Relaxed structures: Cd2PI

A uniaxial stress strained Cd2PI along [1-100]. Positive strain is tensile. Indices refer to the conventional cell of the ordered crystal (R3m). The atoms and the rest of the lattice relaxed, so that the only stress is the imposed one.

Cd2PI (R3m), +1% uniaxial strain along [1-100], relaxed in PBEsol (GPAW):
{"group": "Cm", "cell": {"a": 7.593, "b": 4.318, "c": 7.953, "beta": 108.87}, "sites": [["Cd", "2a", 0.0246, 0, 0.0735], ["Cd", "2a", 0.4698, 0, 0.4139], ["I", "2a", 0.1225, 0.5, 0.8653], ["P", "2a", 0.1331, 0, 0.3973]]}

Cd2PI (R3m), +2% uniaxial strain along [1-100], relaxed in PBEsol (GPAW):
{"group": "Cm", "cell": {"a": 7.668, "b": 4.298, "c": 7.961, "beta": 109.33}, "sites": [["Cd", "2a", 0.0246, 0, 0.0731], ["Cd", "2a", 0.4684, 0, 0.4139], ["I", "2a", 0.1232, 0.5, 0.8654], ["P", "2a", 0.1338, 0, 0.3976]]}

Cd2PI (R3m), +3% uniaxial strain along [1-100], relaxed in PBEsol (GPAW):
{"group": "Cm", "cell": {"a": 7.743, "b": 4.278, "c": 7.967, "beta": 109.77}, "sites": [["Cd", "2a", 0.0245, 0, 0.0728], ["Cd", "2a", 0.4671, 0, 0.414], ["I", "2a", 0.124, 0.5, 0.8655], ["P", "2a", 0.1344, 0, 0.3978]]}

Cd2PI (R3m), +3% uniaxial strain along [1-100], other dimensions held, relaxed in PBEsol (GPAW):
{"group": "Cm", "cell": {"a": 7.743, "b": 4.34, "c": 7.967, "beta": 108.9}, "sites": [["Cd", "2a", 0.0342, 0.5, 0.5874], ["Cd", "2a", 0.474, 0.5, 0.9271], ["I", "2a", 0.3731, 0, 0.1321], ["P", "2a", 0.3687, 0.5, 0.6034]]}
